Relaxed structures: GdVO4

In GdVO4, one Gd atom in 6 was replaced by Ba or Eu. All runs used one cell of 36 atoms, in which the atoms and the lattice relaxed.

Ba substituting for Gd in GdVO4 (I41/amd), 1 in 6, spin-polarized, relaxed in PBEsol:
{"group": "I-4m2", "cell": {"a": 7.276, "c": 19.112}, "sites": [["Ba", "2d", 0, 0.5, 0.75], ["Gd", "2b", 0, 0, 0.5], ["Gd", "4e", 0, 0, 0.1654], ["Gd", "4f", 0, 0.5, 0.0855], ["O", "8i", 0, 0.1689, 0.7268], ["O", "8i", 0, 0.182, 0.0571], ["O", "8i", 0, 0.1825, 0.3909], ["O", "8i", 0, 0.311, 0.87], ["O", "8i", 0, 0.3172, 0.5207], ["O", "8i", 0, 0.3187, 0.1926], ["V", "2a", 0, 0, 0], ["V", "2c", 0, 0.5, 0.25], ["V", "4e", 0, 0, 0.334], ["V", "4f", 0, 0.5, 0.5771]]}

Ba substituting for Gd in GdVO4 (I41/amd), 1 in 6, spin-polarized, relaxed in r2SCAN:
{"group": "I-4m2", "cell": {"a": 7.312, "c": 19.259}, "sites": [["Ba", "2d", 0, 0.5, 0.75], ["Gd", "2b", 0, 0, 0.5], ["Gd", "4e", 0, 0, 0.1658], ["Gd", "4f", 0, 0.5, 0.0855], ["O", "8i", 0, 0.1683, 0.7257], ["O", "8i", 0, 0.1813, 0.0566], ["O", "8i", 0, 0.182, 0.3909], ["O", "8i", 0, 0.3112, 0.8708], ["O", "8i", 0, 0.3181, 0.5212], ["O", "8i", 0, 0.3195, 0.1931], ["V", "2a", 0, 0, 0], ["V", "2c", 0, 0.5, 0.25], ["V", "4e", 0, 0, 0.3343], ["V", "4f", 0, 0.5, 0.5771]]}

Eu substituting for Gd in GdVO4 (I41/amd), 1 in 6, spin-polarized, relaxed in PBEsol:
{"group": "I-4m2", "cell": {"a": 7.195, "c": 18.888}, "sites": [["Eu", "2d", 0, 0.5, 0.75], ["Gd", "2b", 0, 0, 0.5], ["Gd", "4e", 0, 0, 0.1665], ["Gd", "4f", 0, 0.5, 0.0836], ["O", "8i", 0, 0.182, 0.7249], ["O", "8i", 0, 0.1829, 0.3908], ["O", "8i", 0, 0.183, 0.0576], ["O", "8i", 0, 0.3166, 0.8599], ["O", "8i", 0, 0.3169, 0.5252], ["O", "8i", 0, 0.3171, 0.1923], ["V", "2a", 0, 0, 0], ["V", "2c", 0, 0.5, 0.25], ["V", "4e", 0, 0, 0.3331], ["V", "4f", 0, 0.5, 0.5827]]}

Eu substituting for Gd in GdVO4 (I41/amd), 1 in 6, spin-polarized, relaxed in r2SCAN:
{"group": "I-4m2", "cell": {"a": 7.221, "c": 19.034}, "sites": [["Eu", "2d", 0, 0.5, 0.75], ["Gd", "2b", 0, 0, 0.5], ["Gd", "4e", 0, 0, 0.1665], ["Gd", "4f", 0, 0.5, 0.0836], ["O", "8i", 0, 0.1814, 0.7244], ["O", "8i", 0, 0.1823, 0.3904], ["O", "8i", 0, 0.1823, 0.0572], ["O", "8i", 0, 0.3174, 0.8602], ["O", "8i", 0, 0.3176, 0.5257], ["O", "8i", 0, 0.3178, 0.1928], ["V", "2a", 0, 0, 0], ["V", "2c", 0, 0.5, 0.25], ["V", "4e", 0, 0, 0.3331], ["V", "4f", 0, 0.5, 0.5828]]}
